Relaxed structures: FePt2Ga

One point defect at a time was put into FePt2Ga: Ga-on-Fe antisite; Pt-on-Ga antisite. The perfect cell has 32 atoms. Its lattice was held, and the atoms relaxed.

A neutral Ga-on-Fe antisite in FePt2Ga (I4/mmm), 32-atom cell, spin-polarized, relaxed in PBEsol:
{"group": "I4/mmm", "cell": {"a": 7.798, "c": 14.673}, "sites": [["Fe", "2b", 0, 0, 0.5], ["Fe", "4c", 0, 0.5, 0], ["Fe", "8f", 0.25, 0.25, 0.25], ["Ga", "2a", 0, 0, 0], ["Ga", "4d", 0, 0.5, 0.25], ["Ga", "4e", 0, 0, 0.2482], ["Ga", "8h", 0.2399, 0.2399, 0.5], ["Pt", "16n", 0, 0.2504, 0.3727], ["Pt", "16n", 0, 0.2506, 0.1223]]}

A neutral Pt-on-Ga antisite in FePt2Ga (I4/mmm), 32-atom cell, spin-polarized, relaxed in PBEsol:
{"group": "I4/mmm", "cell": {"a": 7.798, "c": 14.673}, "sites": [["Fe", "4d", 0, 0.5, 0.25], ["Fe", "4e", 0, 0, 0.2539], ["Fe", "8h", 0.2408, 0.2408, 0], ["Ga", "2b", 0, 0, 0.5], ["Ga", "4c", 0, 0.5, 0], ["Ga", "8f", 0.25, 0.25, 0.25], ["Pt", "2a", 0, 0, 0], ["Pt", "16n", 0, 0.2496, 0.3786], ["Pt", "16n", 0, 0.2514, 0.1299]]}
